Relaxed structures: ZnCd3Te4

In ZnCd3Te4, every Te atom was replaced by S or Se. Each began in the structure of ZnCd3Te4, and the atoms and the lattice relaxed within its symmetry.

ZnCd3S4 (P-43m), relaxed in PBE (GPAW):
{"group": "P-43m", "cell": {"a": 5.795}, "sites": [["Cd", "3c", 0, 0.5, 0.5], ["S", "4e", 0.2372, 0.2372, 0.2372], ["Zn", "1a", 0, 0, 0]]}
